Relaxed structures: GaAl3P3As

One point defect at a time was put into GaAl3P3As: Al vacancy (site 3 of 3); P vacancy (site 3 of 3); Ga vacancy. The perfect cell has 32 atoms. Its lattice was held, and the atoms relaxed.

A neutral Al vacancy (site 3 of 3) in GaAl3P3As (Pmm2), 32-atom cell, spin-polarized, relaxed in PBE (VASP) (doubtful: the cell, or its vacuum, may be too small for this result):
{"group": "Fmm2", "cell": {"a": 7.872, "b": 15.738, "c": 22.219}, "sites": [["Al", "4a", 0, 0, 0.4956], ["Al", "4a", 0, 0, 0.7687], ["Al", "4a", 0, 0, 0.9981], ["Al", "8c", 0, 0.2415, 0.9953], ["Al", "8c", 0, 0.2443, 0.2533], ["Al", "16e", 0.2353, 0.129, 0.627], ["As", "8c", 0, 0.1213, 0.0677], ["As", "8c", 0, 0.1315, 0.5559], ["Ga", "16e", 0.24, 0.1249, 0.3742], ["P", "8b", 0.25, 0.25, 0.1916], ["P", "8b", 0.25, 0.25, 0.4359], ["P", "8c", 0, 0.1162, 0.3103], ["P", "8c", 0, 0.1315, 0.8177], ["P", "8d", 0.1462, 0, 0.6766], ["P", "8d", 0.2483, 0, 0.9365]]}

A neutral P vacancy (site 3 of 3) in GaAl3P3As (Pmm2), 32-atom cell, spin-polarized, relaxed in PBE (VASP):
{"group": "Fmm2", "cell": {"a": 7.872, "b": 15.738, "c": 22.219}, "sites": [["Al", "8b", 0.25, 0.25, 0.0024], ["Al", "8b", 0.25, 0.25, 0.2461], ["Al", "8c", 0, 0.1233, 0.3767], ["Al", "8c", 0, 0.1245, 0.8788], ["Al", "8d", 0.243, 0, 0.7415], ["Al", "8d", 0.2492, 0, 0.5019], ["As", "16e", 0.2461, 0.1232, 0.8105], ["Ga", "8c", 0, 0.1186, 0.6322], ["Ga", "8c", 0, 0.1254, 0.1219], ["P", "4a", 0, 0, 0.1833], ["P", "4a", 0, 0, 0.4394], ["P", "4a", 0, 0, 0.9407], ["P", "8c", 0, 0.2484, 0.186], ["P", "8c", 0, 0.2494, 0.4394], ["P", "16e", 0.2451, 0.124, 0.5638]]}

A neutral Ga vacancy in GaAl3P3As (Pmm2), 32-atom cell, spin-polarized, relaxed in PBE (VASP):
{"group": "Fmm2", "cell": {"a": 7.872, "b": 15.738, "c": 22.219}, "sites": [["Al", "4a", 0, 0, 0.2536], ["Al", "4a", 0, 0, 0.7537], ["Al", "8c", 0, 0.2494, 0.2538], ["Al", "16e", 0.2483, 0.1242, 0.6199], ["Al", "16e", 0.2494, 0.1232, 0.3775], ["As", "8b", 0.25, 0.25, 0.187], ["As", "8d", 0.25, 0, 0.1873], ["Ga", "4a", 0, 0, 0.9985], ["Ga", "8c", 0, 0.2495, 0.4982], ["P", "8b", 0.25, 0.25, 0.4366], ["P", "8c", 0, 0.1245, 0.3152], ["P", "8c", 0, 0.1249, 0.0606], ["P", "8c", 0, 0.125, 0.8149], ["P", "8c", 0, 0.1263, 0.5596], ["P", "8d", 0.249, 0, 0.4394]]}
